Relaxed structures: Ca4P2O

In Ca4P2O, every P atom was replaced by As, Sb or Bi. Each began in the structure of Ca4P2O, and the atoms and the lattice relaxed within its symmetry.

Ca4P2O (I4/mmm), relaxed in r2SCAN (VASP):
{"group": "I4/mmm", "cell": {"a": 4.498, "c": 15.053}, "sites": [["Ca", "4c", 0, 0.5, 0], ["Ca", "4e", 0, 0, 0.1732], ["O", "2a", 0, 0, 0], ["P", "4e", 0, 0, 0.3639]]}

Ca4P2O (I4/mmm), relaxed in PBEsol+D3(BJ) (SIESTA):
{"group": "I4/mmm", "cell": {"a": 4.403, "c": 14.73}, "sites": [["Ca", "4c", 0, 0.5, 0], ["Ca", "4e", 0, 0, 0.1729], ["O", "2a", 0, 0, 0], ["P", "4e", 0, 0, 0.3637]]}

Ca4As2O (I4/mmm), relaxed in LDA (GPAW):
{"group": "I4/mmm", "cell": {"a": 4.457, "c": 15.071}, "sites": [["As", "4e", 0, 0, 0.3628], ["Ca", "4c", 0, 0.5, 0], ["Ca", "4e", 0, 0, 0.1706], ["O", "2a", 0, 0, 0]]}

Ca4As2O (I4/mmm), relaxed in PBEsol+D3(BJ) (SIESTA):
{"group": "I4/mmm", "cell": {"a": 4.451, "c": 15.068}, "sites": [["As", "4e", 0, 0, 0.3624], ["Ca", "4c", 0, 0.5, 0], ["Ca", "4e", 0, 0, 0.1708], ["O", "2a", 0, 0, 0]]}

Ca4Sb2O (I4/mmm), relaxed in r2SCAN (VASP):
{"group": "I4/mmm", "cell": {"a": 4.697, "c": 16.309}, "sites": [["Ca", "4c", 0, 0.5, 0], ["Ca", "4e", 0, 0, 0.1652], ["O", "2a", 0, 0, 0], ["Sb", "4e", 0, 0, 0.3608]]}

Ca4Sb2O (I4/mmm), relaxed in LDA (GPAW):
{"group": "I4/mmm", "cell": {"a": 4.592, "c": 15.887}, "sites": [["Ca", "4c", 0, 0.5, 0], ["Ca", "4e", 0, 0, 0.1642], ["O", "2a", 0, 0, 0], ["Sb", "4e", 0, 0, 0.3603]]}

Ca4Sb2O (I4/mmm), relaxed in PBEsol+D3(BJ) (SIESTA):
{"group": "I4/mmm", "cell": {"a": 4.59, "c": 15.859}, "sites": [["Ca", "4c", 0, 0.5, 0], ["Ca", "4e", 0, 0, 0.1642], ["O", "2a", 0, 0, 0], ["Sb", "4e", 0, 0, 0.3597]]}

Ca4Bi2O (I4/mmm), relaxed in LDA (GPAW):
{"group": "I4/mmm", "cell": {"a": 4.643, "c": 16.115}, "sites": [["Bi", "4e", 0, 0, 0.3588], ["Ca", "4c", 0, 0.5, 0], ["Ca", "4e", 0, 0, 0.162], ["O", "2a", 0, 0, 0]]}

Ca4As2O (I4/mmm), held on the lattice of Ca4P2O, relaxed in r2SCAN (VASP):
{"group": "I4/mmm", "cell": {"a": 4.498, "c": 15.053}, "sites": [["As", "4e", 0, 0, 0.3628], ["Ca", "4c", 0, 0.5, 0], ["Ca", "4e", 0, 0, 0.1711], ["O", "2a", 0, 0, 0]]}

Ca4As2O (I4/mmm), held on the lattice of Ca4P2O, relaxed in PBEsol (VASP):
{"group": "I4/mmm", "cell": {"a": 4.458, "c": 14.916}, "sites": [["As", "4e", 0, 0, 0.3627], ["Ca", "4c", 0, 0.5, 0], ["Ca", "4e", 0, 0, 0.171], ["O", "2a", 0, 0, 0]]}

Ca4As2O (I4/mmm), held on the lattice of Ca4P2O, relaxed in LDA (GPAW):
{"group": "I4/mmm", "cell": {"a": 4.411, "c": 14.738}, "sites": [["As", "4e", 0, 0, 0.3625], ["Ca", "4c", 0, 0.5, 0], ["Ca", "4e", 0, 0, 0.1704], ["O", "2a", 0, 0, 0]]}

Ca4As2O (I4/mmm), held on the lattice of Ca4P2O, relaxed in PBEsol+D3(BJ) (SIESTA):
{"group": "I4/mmm", "cell": {"a": 4.403, "c": 14.732}, "sites": [["As", "4e", 0, 0, 0.3622], ["Ca", "4c", 0, 0.5, 0], ["Ca", "4e", 0, 0, 0.1706], ["O", "2a", 0, 0, 0]]}
